Relaxed structures: TaSiC2

In TaSiC2, one C atom in 14 (next to 3 Si and 1 Ta) was replaced by N, P or As. All runs used one cell of 28 atoms, in which the atoms and the lattice relaxed.

N substituting for C (next to 3 Si and 1 Ta) in TaSiC2 (R3m), 1 in 14, relaxed in PBEsol (VASP):
{"group": "R3", "cell": {"a": 8.387, "c": 16.645}, "sites": [["C", "3a", 0, 0, 0.3845], ["C", "9b", 0.0483, 0.2348, 0.0517], ["C", "9b", 0.0496, 0.2404, 0.5337], ["C", "9b", 0.1434, 0.7176, 0.8675], ["C", "9b", 0.1449, 0.7132, 0.3855], ["N", "3a", 0, 0, 0.8631], ["Si", "3a", 0, 0, 0.5011], ["Si", "9b", 0.0496, 0.2387, 0.1684], ["Si", "9b", 0.1423, 0.7138, 0.4999], ["Ta", "3a", 0, 0, 0.9949], ["Ta", "9b", 0.0483, 0.2409, 0.6641], ["Ta", "9b", 0.1413, 0.7136, 0.9979]]}

P substituting for C (next to 3 Si and 1 Ta) in TaSiC2 (R3m), 1 in 14, relaxed in PBEsol (VASP):
{"group": "R3", "cell": {"a": 8.508, "c": 16.82}, "sites": [["C", "3a", 0, 0, 0.3851], ["C", "9b", 0.0445, 0.247, 0.0544], ["C", "9b", 0.0454, 0.2342, 0.5336], ["C", "9b", 0.1325, 0.7101, 0.3806], ["C", "9b", 0.1417, 0.707, 0.8671], ["P", "3a", 0, 0, 0.8739], ["Si", "3a", 0, 0, 0.5018], ["Si", "9b", 0.0417, 0.2372, 0.1699], ["Si", "9b", 0.1166, 0.7198, 0.4931], ["Ta", "3a", 0, 0, 0.0179], ["Ta", "9b", 0.0421, 0.2327, 0.6623], ["Ta", "9b", 0.1506, 0.7205, 0.9962]]}

As substituting for C (next to 3 Si and 1 Ta) in TaSiC2 (R3m), 1 in 14, relaxed in PBEsol (VASP):
{"group": "R3", "cell": {"a": 8.535, "c": 16.842}, "sites": [["As", "3a", 0, 0, 0.1249], ["C", "3a", 0, 0, 0.6146], ["C", "9b", 0.0385, 0.8081, 0.7998], ["C", "9b", 0.0421, 0.7968, 0.2868], ["C", "9b", 0.1283, 0.4175, 0.6119], ["C", "9b", 0.1448, 0.4334, 0.1331], ["Si", "3a", 0, 0, 0.4979], ["Si", "9b", 0.0546, 0.7769, 0.1753], ["Si", "9b", 0.1365, 0.4297, 0.4965], ["Ta", "3a", 0, 0, 0.9768], ["Ta", "9b", 0.0547, 0.8189, 0.6707], ["Ta", "9b", 0.1426, 0.4356, 0.0046]]}
